Relaxed structures: La2MnIr3Si4

In La2MnIr3Si4, one Si atom in 12 (site 3 of 3) was replaced by Al, Ge or As. All runs used one cell of 30 atoms, in which the atoms and the lattice relaxed.

La2MnIr3Si4 (C222), spin-polarized, relaxed in PBEsol:
{"group": "C222", "cell": {"a": 5.867, "b": 5.871, "c": 9.992}, "sites": [["Ir", "2b", 0, 0.5, 0], ["Ir", "4k", 0.25, 0.25, 0.6254], ["La", "4k", 0.25, 0.25, 0.2532], ["Mn", "2a", 0, 0, 0], ["Si", "2c", 0, 0.5, 0.5], ["Si", "2d", 0, 0, 0.5], ["Si", "4k", 0.25, 0.25, 0.8717]]}

La2MnIr3Si4 (C222), spin-polarized, relaxed in HSE06 (doubtful):
{"group": "C222", "cell": {"a": 5.958, "b": 5.972, "c": 10.059}, "sites": [["Ir", "2b", 0, 0.5, 0], ["Ir", "4k", 0.25, 0.25, 0.38], ["La", "4k", 0.25, 0.25, 0.7414], ["Mn", "2a", 0, 0, 0], ["Si", "2c", 0, 0.5, 0.5], ["Si", "2d", 0, 0, 0.5], ["Si", "4k", 0.25, 0.25, 0.1372]]}

Al substituting for Si (site 3 of 3) in La2MnIr3Si4 (C222), 1 in 12, spin-polarized, relaxed in PBEsol:
30
Lattice="4.1654 4.1676 0 -8.3302 4.1671 0 0 0 10.0042" pbc="T T T"
Ir -2.151 2.09 0.036
Mn -4.165 4.167 0.003
Mn -0.004 4.251 0.036
Ir -6.179 6.245 0.036
Ir -2.082 6.251 0.002
Mn -4.161 8.252 0.036
Si -6.235 4.16 1.291
Si -2.095 4.175 1.291
Si 2.083 4.168 1.289
La -4.178 2.094 2.543
La 0 2.084 2.495
La -4.152 6.24 2.543
Ir 2.083 4.168 3.747
Ir -6.253 4.169 3.757
Ir -2.077 4.165 3.757
Si -2.104 2.08 4.993
Si -4.165 4.167 4.999
Si 0.006 4.189 4.996
Si -6.226 6.255 4.993
Si -2.082 6.251 5.001
Si -4.171 8.313 4.996
Ir 0 2.084 6.178
Ir -4.172 2.091 6.253
Ir -4.158 6.244 6.253
La -6.245 4.164 7.461
La -2.085 4.171 7.461
La 2.083 4.168 7.461
Si -4.181 2.108 8.704
Al 0 2.084 8.737
Si -4.149 6.227 8.704

Al substituting for Si (site 3 of 3) in La2MnIr3Si4 (C222), 1 in 12, spin-polarized, relaxed in HSE06 (doubtful):
30
Lattice="4.2321 4.2366 0 -8.4399 4.2124 0 0 0 10.0928" pbc="T T T"
Ir -2.17 2.113 0.038
Mn -4.216 4.22 0.002
Mn 0.006 4.307 0.027
Ir -6.261 6.328 0.038
Ir -2.1 6.339 0.003
Mn -4.206 8.371 0.027
Si -6.32 4.213 1.395
Si -2.112 4.228 1.395
Si 2.12 4.233 1.396
La -4.237 2.122 2.625
La 0.004 2.114 2.585
La -4.194 6.319 2.625
Ir -6.333 4.226 3.84
Ir -2.099 4.215 3.84
Ir 2.12 4.233 3.829
Si -2.134 2.102 5.041
Si -4.216 4.22 5.042
Si 0.013 4.25 5.041
Si -6.298 6.339 5.041
Si -2.1 6.339 5.036
Si -4.212 8.427 5.041
Ir 0.004 2.114 6.194
Ir -4.235 2.114 6.257
Ir -4.197 6.327 6.257
La 2.12 4.233 7.448
La -6.316 4.212 7.468
La -2.116 4.229 7.468
Si -4.236 2.122 8.691
Al 0.004 2.114 8.732
Si -4.196 6.319 8.691

Ge substituting for Si (site 3 of 3) in La2MnIr3Si4 (C222), 1 in 12, spin-polarized, relaxed in PBEsol:
30
Lattice="4.1594 4.1426 0 -8.3203 4.1442 0 0 0 10.0416" pbc="T T T"
Ir -2.134 2.073 0.026
Mn -4.16 4.144 0.008
Mn -0.001 4.171 0.02
Ir -6.187 6.214 0.026
Ir -2.081 6.215 0.001
Mn -4.16 8.259 0.02
Si -6.242 4.142 1.299
Si -2.079 4.146 1.299
Si 2.079 4.143 1.303
La -4.164 2.075 2.548
La 0 2.072 2.546
La -4.157 6.212 2.548
Ir -6.232 4.135 3.764
Ir 2.079 4.143 3.761
Ir -2.089 4.153 3.764
Si -2.097 2.077 5.01
Si -4.16 4.144 5.027
Si -0.005 4.159 5.005
Si -6.224 6.211 5.01
Si -2.081 6.215 5.033
Si -4.156 8.271 5.005
Ir 0 2.072 6.202
Ir -4.161 6.216 6.286
Ir -0.001 6.214 6.286
La -6.236 4.146 7.496
La -2.084 4.141 7.496
La 2.079 4.143 7.488
Ge 0 2.072 8.735
Si -4.148 6.212 8.744
Si -0.014 6.218 8.744

Ge substituting for Si (site 3 of 3) in La2MnIr3Si4 (C222), 1 in 12, spin-polarized, relaxed in HSE06 (doubtful):
30
Lattice="4.2342 4.2156 0 -8.4581 4.2052 0 0 0 10.0959" pbc="T T T"
Ir -2.19 2.112 0.034
Mn -4.227 4.209 0.003
Mn 0.004 4.231 0.016
Ir -6.264 6.305 0.034
Ir -2.11 6.316 0.001
Mn -4.224 8.402 0.016
Si -6.343 4.206 1.394
Si -2.112 4.211 1.394
Si 2.119 4.214 1.396
La -4.235 2.107 2.617
La 0.002 2.106 2.619
La -4.22 6.31 2.617
Ir -6.335 4.199 3.837
Ir -2.119 4.219 3.837
Ir 2.119 4.214 3.832
Si -2.134 2.106 5.037
Si 0.002 4.234 5.031
Si -6.32 6.311 5.037
Si -4.223 8.399 5.031
Si -4.227 4.209 5.051
Si -2.11 6.316 5.06
Ir 0.002 2.106 6.176
Ir -4.232 2.106 6.269
Ir -4.223 6.311 6.269
La -6.345 4.215 7.478
La -2.11 4.202 7.478
La 2.119 4.214 7.475
Ge 0.002 2.106 8.701
Si -4.207 6.317 8.705
Si -0.014 6.316 8.705

As substituting for Si (site 3 of 3) in La2MnIr3Si4 (C222), 1 in 12, spin-polarized, relaxed in PBEsol:
30
Lattice="4.1593 4.1333 0 -8.3208 4.1356 0 0 0 10.0471" pbc="T T T"
Mn 0 0.001 0.012
Ir -2.126 2.064 0.023
Mn -4.161 4.135 0.004
Mn -0.001 4.133 0.012
Ir -6.196 6.205 0.023
Si -6.248 4.134 1.297
Si -2.074 4.135 1.297
Si 2.079 4.134 1.311
La -4.159 2.068 2.546
La -4.162 6.202 2.546
La 0 2.067 2.572
Ir -6.225 4.124 3.761
Ir -2.097 4.146 3.761
Ir 2.079 4.134 3.771
Si -2.1 2.077 5.019
Si -4.161 4.135 5.034
Si -0.013 4.151 5.007
Si -6.222 6.193 5.019
Si -2.081 6.201 5.039
Si -4.149 8.252 5.007
Ir 0 2.067 6.206
Ir -4.158 6.206 6.294
Ir -0.004 6.197 6.294
La -6.231 4.137 7.501
La -2.09 4.133 7.501
La 2.079 4.134 7.488
As 0 2.067 8.718
Si -4.153 6.212 8.752
Si -0.01 6.191 8.752
Ir -2.081 6.201 10.044

As substituting for Si (site 3 of 3) in La2MnIr3Si4 (C222), 1 in 12, spin-polarized, relaxed in HSE06 (doubtful):
30
Lattice="4.2361 4.2042 0 -8.4675 4.1994 0 0 0 10.1028" pbc="T T T"
Mn -0.001 0.002 0.013
Ir -2.201 2.103 0.038
Mn -4.233 4.201 0.006
Mn 0.002 4.2 0.013
Ir -6.265 6.299 0.038
Ir -2.115 6.303 0.001
Si -6.356 4.2 1.4
Si -2.11 4.202 1.4
Si 2.119 4.203 1.404
La -4.231 2.099 2.61
La 0.001 2.101 2.636
La -4.235 6.303 2.61
Ir -6.332 4.184 3.84
Ir -2.134 4.218 3.84
Ir 2.119 4.203 3.837
Si -2.135 2.11 5.039
Si -0.006 4.224 5.026
Si -6.331 6.292 5.039
Si -4.224 8.382 5.026
Si -4.233 4.201 5.062
Si -2.115 6.303 5.073
Ir 0.001 2.101 6.168
Ir -4.234 6.304 6.278
Ir 0.004 6.302 6.278
La -6.354 4.211 7.487
La -2.112 4.191 7.487
La 2.119 4.203 7.487
As 0.001 2.101 8.673
Si -4.211 6.31 8.712
Si -0.019 6.296 8.712
